Computed properties of La2Rh4CoNiB2 (I4/mmm)

La2Rh4CoNiB2 was built from LaRh2NiB (P4/mmm) by replacing 50% of the Ni by Pd in an ordered pattern, then replacing Pd by Co.

We optimised the atoms and lattice with plane-wave r2SCAN in our DFT code, keeping the symmetry. We then ran PBEsol+SOC (VASP) on the result. For comparison we relaxed it with PBEsol (our DFT code).

Computing times, on virtual CPUs of a shared AMD EPYC server
Method | k-points | One run
r2SCAN (our DFT code) | 8×8×8 | 79 s on 2 CPUs
PBEsol (our DFT code) | 8×8×8 | 68 s on 1 CPU
PBEsol+SOC (VASP) | 8×8×8 | not given
v2-sregTM (VASP) | 8×8×8 | not given
r2SCAN (our DFT code, second run) | 8×8×8 | 99 s on 1 CPU
PBEsol+DMFT (w2dynamics) | 8×8×8 | not given
One run is the wall time to compute the 10-atom cell from scratch, at fixed geometry with those k-points, plus any analysis of its bands, orbitals and charges, which differs between methods. DMFT's k-points and times are for primitive cells, which can have fewer atoms, and one run covers its bands and all the iterations of its loop.

r2SCAN tends to overstate a metal's moments. Bulk La2Rh4CoNiB2 was computed with parallel spins. At its relaxed geometry under PBEsol, one antiparallel start ends within 15 meV per magnetic atom, so the true order is left open. That test may not hold for r2SCAN, which finds much larger moments.

The crystal is tetragonal (I4/mmm). Its primitive cell in extended XYZ format, in Å:
10
Lattice="4.0808 3.0134 3.0134 4.0808 -3.0134 3.0134 4.0808 3.0134 -3.0134" pbc="T T T"
B 6.11 3.013 0
B 6.132 0 3.013
Co 4.081 3.013 0
Ni 4.081 0 3.013
Rh 2.04 -1.507 1.507
Rh 2.04 1.507 -1.507
Rh 2.04 1.507 1.507
Rh 6.121 1.507 1.507
La 0 0 0
La 4.081 0 0

Property | Method and value
Formation energy (eV/atom) | r2SCAN gives −0.559, PBEsol gives −0.551
Spin moment per atom (μB) | r2SCAN gives 0.07, PBEsol gives 0.05, PBEsol+SOC gives 0.05
Volume per atom (Å³) | r2SCAN gives 14.82, PBEsol gives 14.40
Bulk modulus (GPa) | PBEsol gives 176

It has no band gap in r2SCAN, and the states at the Fermi level are mainly Co d and Rh d. Dynamical mean-field theory (PBEsol+DMFT in w2dynamics; U = 7.3 eV and J = 0.88 eV on Co d; U = 8.5 eV and J = 0.93 eV on Ni d; U = 4.5 eV and J = 0.67 eV on Rh d; no 4f states) describes the paramagnet at 600 K. Such results depend on U and J. The paramagnet is a Fermi liquid. It has a mass enhancement of 2.3 and unscreened d moments of up to 0.8 μB.

At 0 K, r2SCAN finds no imaginary vibration at the zone centre.